Relaxed structures: Pr2Ni2I

In Pr2Ni2I, a fraction x of the Ni atoms was replaced by Co. Every composition used one cell of 10 atoms with 4 of these sites, and the atoms and the lattice relaxed.

Pr2Ni2I (P63/mmc), spin-polarized, relaxed in PBE:
{"group": "P6_3/mmc", "cell": {"a": 4.156, "c": 17.139}, "sites": [["I", "2d", "1/3", "2/3", 0.75], ["Ni", "4f", "1/3", "2/3", 0.0016], ["Pr", "4e", 0, 0, 0.1016]]}

Pr2Co2I (P63/mmc), spin-polarized, relaxed in PBE:
{"group": "P6_3/mmc", "cell": {"a": 4.024, "c": 17.516}, "sites": [["Co", "4f", "1/3", "2/3", 0.0001], ["I", "2d", "1/3", "2/3", 0.75], ["Pr", "4e", 0, 0, 0.1039]]}
